Relaxed structures: CeIr2Ga2

In CeIr2Ga2, every Ir atom was replaced by Co, Cu or Ag. Each began in the structure of CeIr2Ga2, and the atoms and the lattice relaxed within its symmetry.

CeIr2Ga2 (I4/mmm), spin-polarized, relaxed in PBEsol (VASP):
{"group": "I4/mmm", "cell": {"a": 4.202, "c": 10.025}, "sites": [["Ce", "2a", 0, 0, 0], ["Ga", "4e", 0, 0, 0.3773], ["Ir", "4d", 0, 0.5, 0.25]]}

CeAg2Ga2 (I4/mmm), spin-polarized, relaxed in PBEsol (VASP):
{"group": "I4/mmm", "cell": {"a": 4.301, "c": 10.581}, "sites": [["Ag", "4d", 0, 0.5, 0.25], ["Ce", "2a", 0, 0, 0], ["Ga", "4e", 0, 0, 0.3868]]}
